Relaxed structures: As2Te3

A uniaxial stress strained As2Te3 along [001]. Positive strain is tensile. The atoms and the rest of the lattice relaxed, so that the only stress is the imposed one.

As2Te3 (C2/m), relaxed in LDA (GPAW):
{"group": "C2/m", "cell": {"a": 13.888, "b": 4.001, "c": 9.621, "beta": 96.53}, "sites": [["As", "4i", 0.1132, 0, 0.4486], ["As", "4i", 0.1997, 0.5, 0.1418], ["Te", "4i", 0.0265, 0.5, 0.2832], ["Te", "4i", 0.1216, 0, 0.9602], ["Te", "4i", 0.2177, 0.5, 0.6579]]}

As2Te3 (C2/m), relaxed in r2SCAN+D3(BJ)+SOC (our DFT code):
{"group": "C2/m", "cell": {"a": 14.579, "b": 4.022, "c": 9.973, "beta": 94.9}, "sites": [["As", "4i", 0.1175, 0, 0.4392], ["As", "4i", 0.2049, 0.5, 0.1415], ["Te", "4i", 0.0345, 0.5, 0.2878], ["Te", "4i", 0.1279, 0, 0.9677], ["Te", "4i", 0.2211, 0.5, 0.6633]]}

As2Te3 (C2/m), -1.5% uniaxial strain along [001], relaxed in r2SCAN+D3(BJ) (our DFT code):
{"group": "C2/m", "cell": {"a": 14.608, "b": 4.035, "c": 9.821, "beta": 95.04}, "sites": [["As", "4i", 0.1177, 0, 0.442], ["As", "4i", 0.2037, 0.5, 0.1412], ["Te", "4i", 0.0347, 0.5, 0.2883], ["Te", "4i", 0.1278, 0, 0.9652], ["Te", "4i", 0.2219, 0.5, 0.6628]]}

As2Te3 (C2/m), -1.5% uniaxial strain along [001], relaxed in rVV10 (our DFT code):
{"group": "C2/m", "cell": {"a": 14.595, "b": 4.155, "c": 10.026, "beta": 96.63}, "sites": [["As", "4i", 0.1156, 0, 0.4418], ["As", "4i", 0.2015, 0.5, 0.1396], ["Te", "4i", 0.0298, 0.5, 0.2845], ["Te", "4i", 0.1248, 0, 0.9611], ["Te", "4i", 0.22, 0.5, 0.6602]]}

As2Te3 (C2/m), -1.5% uniaxial strain along [001], relaxed in LDA (GPAW):
{"group": "C2/m", "cell": {"a": 13.931, "b": 4.019, "c": 9.482, "beta": 96.43}, "sites": [["As", "4i", 0.1132, 0, 0.4505], ["As", "4i", 0.1987, 0.5, 0.141], ["Te", "4i", 0.0265, 0.5, 0.2838], ["Te", "4i", 0.1213, 0, 0.9579], ["Te", "4i", 0.2187, 0.5, 0.6587]]}

As2Te3 (C2/m), -1.5% uniaxial strain along [001], relaxed in r2SCAN+D3(BJ)+SOC (our DFT code):
{"group": "C2/m", "cell": {"a": 14.619, "b": 4.038, "c": 9.824, "beta": 94.97}, "sites": [["As", "4i", 0.1174, 0, 0.442], ["As", "4i", 0.2038, 0.5, 0.1412], ["Te", "4i", 0.0346, 0.5, 0.2884], ["Te", "4i", 0.1277, 0, 0.9653], ["Te", "4i", 0.222, 0.5, 0.6628]]}

As2Te3 (C2/m), -1.5% uniaxial strain along [001], relaxed in SCAN+rVV10 (VASP):
{"group": "C2/m", "cell": {"a": 14.524, "b": 4.042, "c": 9.708, "beta": 95.51}, "sites": [["As", "4i", 0.119, 0, 0.4481], ["As", "4i", 0.2018, 0.5, 0.1414], ["Te", "4i", 0.0349, 0.5, 0.2897], ["Te", "4i", 0.127, 0, 0.9631], ["Te", "4i", 0.2205, 0.5, 0.6609]]}

As2Te3 (C2/m), -1.5% uniaxial strain along [001], relaxed in HSE06+D3(BJ) (our DFT code):
{"group": "C2/m", "cell": {"a": 13.995, "b": 3.981, "c": 9.481, "beta": 95.5}, "sites": [["As", "4i", 0.1112, 0, 0.4464], ["As", "4i", 0.201, 0.5, 0.1415], ["Te", "4i", 0.0265, 0.5, 0.2847], ["Te", "4i", 0.1231, 0, 0.9604], ["Te", "4i", 0.2213, 0.5, 0.6588]]}

As2Te3 (C2/m), -3% uniaxial strain along [001], relaxed in r2SCAN+D3(BJ) (our DFT code):
{"group": "C2/m", "cell": {"a": 14.659, "b": 4.053, "c": 9.671, "beta": 95.12}, "sites": [["As", "4i", 0.1175, 0, 0.4445], ["As", "4i", 0.2027, 0.5, 0.1407], ["Te", "4i", 0.0347, 0.5, 0.2886], ["Te", "4i", 0.1276, 0, 0.9625], ["Te", "4i", 0.223, 0.5, 0.6628]]}

As2Te3 (C2/m), -3% uniaxial strain along [001], relaxed in rVV10 (our DFT code):
{"group": "C2/m", "cell": {"a": 14.655, "b": 4.174, "c": 9.873, "beta": 96.56}, "sites": [["As", "4i", 0.1156, 0, 0.4443], ["As", "4i", 0.2002, 0.5, 0.1389], ["Te", "4i", 0.03, 0.5, 0.2852], ["Te", "4i", 0.1246, 0, 0.9585], ["Te", "4i", 0.2213, 0.5, 0.6607]]}

As2Te3 (C2/m), -3% uniaxial strain along [001], relaxed in LDA (GPAW):
{"group": "C2/m", "cell": {"a": 13.993, "b": 4.04, "c": 9.337, "beta": 96.41}, "sites": [["As", "4i", 0.1135, 0, 0.4526], ["As", "4i", 0.1976, 0.5, 0.14], ["Te", "4i", 0.0269, 0.5, 0.2845], ["Te", "4i", 0.1211, 0, 0.9553], ["Te", "4i", 0.2199, 0.5, 0.6595]]}

As2Te3 (C2/m), -3% uniaxial strain along [001], relaxed in r2SCAN+D3(BJ)+SOC (our DFT code):
{"group": "C2/m", "cell": {"a": 14.669, "b": 4.056, "c": 9.674, "beta": 95.05}, "sites": [["As", "4i", 0.1172, 0, 0.4446], ["As", "4i", 0.2027, 0.5, 0.1407], ["Te", "4i", 0.0347, 0.5, 0.2887], ["Te", "4i", 0.1275, 0, 0.9627], ["Te", "4i", 0.2231, 0.5, 0.6627]]}

As2Te3 (C2/m), -3% uniaxial strain along [001], relaxed in SCAN+rVV10 (VASP):
{"group": "C2/m", "cell": {"a": 14.579, "b": 4.061, "c": 9.56, "beta": 95.72}, "sites": [["As", "4i", 0.1188, 0, 0.4494], ["As", "4i", 0.2008, 0.5, 0.1405], ["Te", "4i", 0.0348, 0.5, 0.289], ["Te", "4i", 0.1268, 0, 0.9598], ["Te", "4i", 0.2217, 0.5, 0.6611]]}

As2Te3 (C2/m), -3% uniaxial strain along [001], relaxed in HSE06+D3(BJ) (our DFT code):
{"group": "C2/m", "cell": {"a": 14.057, "b": 4.0, "c": 9.336, "beta": 95.55}, "sites": [["As", "4i", 0.1115, 0, 0.4485], ["As", "4i", 0.2001, 0.5, 0.1405], ["Te", "4i", 0.0269, 0.5, 0.2853], ["Te", "4i", 0.1228, 0, 0.9576], ["Te", "4i", 0.2223, 0.5, 0.6596]]}

As2Te3 (C2/m), -4.5% uniaxial strain along [001], relaxed in r2SCAN+D3(BJ) (our DFT code):
{"group": "C2/m", "cell": {"a": 14.72, "b": 4.072, "c": 9.521, "beta": 95.22}, "sites": [["As", "4i", 0.1174, 0, 0.447], ["As", "4i", 0.2015, 0.5, 0.14], ["Te", "4i", 0.035, 0.5, 0.2889], ["Te", "4i", 0.1274, 0, 0.9596], ["Te", "4i", 0.2242, 0.5, 0.6628]]}

As2Te3 (C2/m), -4.5% uniaxial strain along [001], relaxed in rVV10 (our DFT code):
{"group": "C2/m", "cell": {"a": 14.726, "b": 4.194, "c": 9.721, "beta": 96.54}, "sites": [["As", "4i", 0.1158, 0, 0.4467], ["As", "4i", 0.1989, 0.5, 0.138], ["Te", "4i", 0.0305, 0.5, 0.2857], ["Te", "4i", 0.1245, 0, 0.9558], ["Te", "4i", 0.2225, 0.5, 0.6612]]}

As2Te3 (C2/m), -4.5% uniaxial strain along [001], relaxed in LDA (GPAW):
{"group": "C2/m", "cell": {"a": 14.06, "b": 4.061, "c": 9.193, "beta": 96.38}, "sites": [["As", "4i", 0.1139, 0, 0.4549], ["As", "4i", 0.1965, 0.5, 0.1388], ["Te", "4i", 0.0274, 0.5, 0.2853], ["Te", "4i", 0.1208, 0, 0.9525], ["Te", "4i", 0.2211, 0.5, 0.6605]]}

As2Te3 (C2/m), -4.5% uniaxial strain along [001], relaxed in r2SCAN+D3(BJ)+SOC (our DFT code):
{"group": "C2/m", "cell": {"a": 14.73, "b": 4.075, "c": 9.524, "beta": 95.14}, "sites": [["As", "4i", 0.1172, 0, 0.4472], ["As", "4i", 0.2015, 0.5, 0.14], ["Te", "4i", 0.035, 0.5, 0.289], ["Te", "4i", 0.1274, 0, 0.9598], ["Te", "4i", 0.2243, 0.5, 0.6627]]}

As2Te3 (C2/m), -4.5% uniaxial strain along [001], relaxed in SCAN+rVV10 (VASP):
{"group": "C2/m", "cell": {"a": 14.648, "b": 4.08, "c": 9.412, "beta": 95.77}, "sites": [["As", "4i", 0.1186, 0, 0.4517], ["As", "4i", 0.1998, 0.5, 0.1397], ["Te", "4i", 0.035, 0.5, 0.289], ["Te", "4i", 0.1266, 0, 0.9569], ["Te", "4i", 0.2231, 0.5, 0.6615]]}

As2Te3 (C2/m), -4.5% uniaxial strain along [001], relaxed in HSE06+D3(BJ) (our DFT code):
{"group": "C2/m", "cell": {"a": 14.105, "b": 4.021, "c": 9.191, "beta": 95.57}, "sites": [["As", "4i", 0.1119, 0, 0.4512], ["As", "4i", 0.1988, 0.5, 0.1396], ["Te", "4i", 0.0275, 0.5, 0.286], ["Te", "4i", 0.1225, 0, 0.9552], ["Te", "4i", 0.2232, 0.5, 0.6598]]}

As2Te3 (C2/m), -4.5% uniaxial strain along [001], other dimensions held, relaxed in r2SCAN+D3(BJ) (our DFT code):
{"group": "C2/m", "cell": {"a": 14.561, "b": 4.02, "c": 9.522, "beta": 94.69}, "sites": [["As", "4i", 0.1165, 0, 0.4488], ["As", "4i", 0.201, 0.5, 0.1404], ["Te", "4i", 0.0333, 0.5, 0.2896], ["Te", "4i", 0.1259, 0, 0.9604], ["Te", "4i", 0.2232, 0.5, 0.6625]]}

As2Te3 (C2/m), -4.5% uniaxial strain along [001], other dimensions held, relaxed in rVV10 (our DFT code):
{"group": "C2/m", "cell": {"a": 14.534, "b": 4.137, "c": 9.721, "beta": 96.35}, "sites": [["As", "4i", 0.1144, 0, 0.4478], ["As", "4i", 0.1985, 0.5, 0.1385], ["Te", "4i", 0.0284, 0.5, 0.2852], ["Te", "4i", 0.1229, 0, 0.956], ["Te", "4i", 0.2214, 0.5, 0.6604]]}

As2Te3 (C2/m), -4.5% uniaxial strain along [001], other dimensions held, relaxed in LDA (GPAW):
{"group": "C2/m", "cell": {"a": 13.878, "b": 3.997, "c": 9.193, "beta": 96.18}, "sites": [["As", "4i", 0.1124, 0, 0.4562], ["As", "4i", 0.196, 0.5, 0.1393], ["Te", "4i", 0.0251, 0.5, 0.2846], ["Te", "4i", 0.1191, 0, 0.9523], ["Te", "4i", 0.22, 0.5, 0.6596]]}

As2Te3 (C2/m), -4.5% uniaxial strain along [001], other dimensions held, relaxed in r2SCAN+D3(BJ)+SOC (our DFT code):
{"group": "C2/m", "cell": {"a": 14.573, "b": 4.021, "c": 9.525, "beta": 94.61}, "sites": [["As", "4i", 0.1162, 0, 0.449], ["As", "4i", 0.201, 0.5, 0.1405], ["Te", "4i", 0.0334, 0.5, 0.2898], ["Te", "4i", 0.1259, 0, 0.9606], ["Te", "4i", 0.2233, 0.5, 0.6625]]}

As2Te3 (C2/m), -4.5% uniaxial strain along [001], other dimensions held, relaxed in SCAN+rVV10 (VASP):
{"group": "C2/m", "cell": {"a": 14.478, "b": 4.025, "c": 9.413, "beta": 95.18}, "sites": [["As", "4i", 0.1176, 0, 0.4541], ["As", "4i", 0.1991, 0.5, 0.1402], ["Te", "4i", 0.0332, 0.5, 0.2901], ["Te", "4i", 0.1249, 0, 0.9576], ["Te", "4i", 0.2219, 0.5, 0.6613]]}

As2Te3 (C2/m), -4.5% uniaxial strain along [001], other dimensions held, relaxed in HSE06+D3(BJ) (our DFT code):
{"group": "C2/m", "cell": {"a": 13.956, "b": 3.962, "c": 9.192, "beta": 95.28}, "sites": [["As", "4i", 0.111, 0, 0.4523], ["As", "4i", 0.1983, 0.5, 0.1399], ["Te", "4i", 0.0259, 0.5, 0.2855], ["Te", "4i", 0.1211, 0, 0.955], ["Te", "4i", 0.2222, 0.5, 0.6594]]}
